InGaSe3 (R3c)

InGaSe3 was derived from InGaS3 (R3c; itself made from In2S3 by substitution) by replacing S by Se.

Method
The geometry is from PBE (our DFT code, 420 eV cutoff) under symmetry constraints. Values from the machine-learned potential MACE-MPA-0 follow a separate relaxation.

Computing times, on virtual CPUs of a shared Intel Xeon (Granite Rapids) server
Method | k-points | One run
PBE (our DFT code) | 6×6×6 | 4.7 min on 1 CPU
LAK (VASP) | 6×6×6 | not given
MACE-MPA-0 | n/a | under 1 s on 1 CPU
One run is the wall time to compute the 10-atom cell from scratch, at fixed geometry with those k-points, plus any analysis of its bands, orbitals and charges, which differs between methods.

The density of states is a broadened average over interpolated bands, and can be 20% or more from the value at the Fermi level itself. The orbitals' densities at the program's own Fermi level add up to more than the PBE density of states. Two such values in three are over 10% too low, and some by half.

Properties
Method | Formation energy (eV/atom) | Volume per atom (Å³) | Density of states at E_F (states/eV per atom)
PBE | −0.420 | 24.52 | 0.03
MACE-MPA-0 | −0.416 | 24.61 | n/a

It has no band gap in PBE, and the states at the Fermi level are mainly Se p.

Stability
At 0 K, MACE-MPA-0 finds it unstable against strain.

Structure
data_InGaSe3
_symmetry_space_group_name_H-M 'R3c'
_symmetry_Int_Tables_number 161
_cell_length_a 6.806
_cell_length_b 6.806
_cell_length_c 18.337
_cell_angle_alpha 90
_cell_angle_beta 90
_cell_angle_gamma 120
loop_
_atom_site_label
_atom_site_fract_x
_atom_site_fract_y
_atom_site_fract_z
Se1 0.0222 0.3072 0.2497
Ga1 0 0 0.1417
In1 0 0 0.359